Relaxed structures: Co2Pt2Ni3

In Co2Pt2Ni3, a fraction x of the Pt atoms was replaced by Cu. Every composition used one cell of 14 atoms with 4 of these sites, and the atoms and the lattice relaxed.

Co2Pt2Ni3 (P-1), spin-polarized, relaxed in PBEsol:
{"group": "P-1", "cell": {"a": 3.593, "b": 4.432, "c": 5.771, "alpha": 97.89, "beta": 90.01, "gamma": 113.91}, "sites": [["Co", "2i", 0.1476, 0.2954, 0.4285], ["Ni", "1a", 0, 0, 0], ["Ni", "2i", 0.2886, 0.5771, 0.8548], ["Pt", "2i", 0.4254, 0.8509, 0.2797]]}

Co2Pt2Ni3 (P-1), spin-polarized, relaxed in r2SCAN:
{"group": "P-1", "cell": {"a": 3.655, "b": 4.439, "c": 5.833, "alpha": 98.52, "beta": 90.05, "gamma": 114.28}, "sites": [["Co", "2i", 0.149, 0.298, 0.4302], ["Ni", "1a", 0, 0, 0], ["Ni", "2i", 0.288, 0.5756, 0.8549], ["Pt", "2i", 0.4267, 0.8534, 0.277]]}

Co4CuPt3Ni6 (P1), spin-polarized, relaxed in r2SCAN:
14
Lattice="1.8151 -0.6353 3.9631 5.4481 0.6366 -3.9642 -1.8155 5.1391 3.9287" pbc="T T T"
Pt 1.819 1.69 -0.589
Cu 5.447 1.695 -0.58
Ni 3.653 0.032 0.006
Ni 7.244 0.028 -0.001
Co 0.001 2.278 1.179
Co 3.629 2.287 1.152
Ni 1.782 0.551 1.704
Ni 5.482 0.602 1.669
Ni 0 4.57 2.25
Ni 3.627 4.608 2.254
Co 1.802 2.804 2.751
Co 5.462 2.826 2.757
Pt -0.002 3.402 4.495
Pt 3.634 3.471 4.517

Co2CuPtNi3 (P-1), spin-polarized, relaxed in r2SCAN:
{"group": "P-1", "cell": {"a": 4.369, "b": 6.653, "c": 6.709, "alpha": 60.68, "beta": 77.9, "gamma": 72.31}, "sites": [["Co", "2i", 0.2382, 0.5672, 0.3915], ["Co", "2i", 0.2541, 0.432, 0.1095], ["Cu", "2i", 0.2558, 0.2753, 0.8265], ["Ni", "2i", 0.246, 0.1426, 0.5434], ["Ni", "2i", 0.2481, 0.8547, 0.9732], ["Ni", "2i", 0.2576, 0.0021, 0.2429], ["Pt", "2i", 0.2471, 0.7158, 0.6771]]}

Co4Cu3PtNi6 (P1), spin-polarized, relaxed in r2SCAN:
14
Lattice="1.783 -0.6164 3.8808 5.3648 0.6154 -3.888 -1.7917 5.0428 3.8596" pbc="T T T"
Ni 3.586 1.176 -2.225
Cu 5.365 1.646 -0.569
Cu 1.782 1.682 -0.544
Ni 3.596 0.039 -0.002
Ni 7.127 0.021 -0.019
Co 0.018 2.247 1.143
Co 3.551 2.246 1.149
Ni 1.778 0.566 1.66
Ni 0.047 4.533 2.186
Ni 3.526 4.494 2.206
Co 5.336 2.736 2.735
Co 1.798 2.762 2.69
Pt 0.003 3.354 4.416
Cu 3.563 3.363 4.397

Co2Cu2Ni3 (P-1), spin-polarized, relaxed in PBEsol:
{"group": "P-1", "cell": {"a": 3.482, "b": 4.265, "c": 5.551, "alpha": 97.63, "beta": 90.05, "gamma": 114.05}, "sites": [["Co", "2i", 0.1474, 0.2948, 0.4334], ["Cu", "2i", 0.4297, 0.8595, 0.2831], ["Ni", "1a", 0, 0, 0], ["Ni", "2i", 0.2859, 0.5718, 0.8556]]}

Co2Cu2Ni3 (P-1), spin-polarized, relaxed in r2SCAN:
{"group": "P-1", "cell": {"a": 3.543, "b": 4.262, "c": 5.609, "alpha": 98.61, "beta": 90.07, "gamma": 114.55}, "sites": [["Co", "2i", 0.1486, 0.2973, 0.4345], ["Cu", "2i", 0.4309, 0.8617, 0.2822], ["Ni", "1a", 0, 0, 0], ["Ni", "2i", 0.285, 0.57, 0.8566]]}
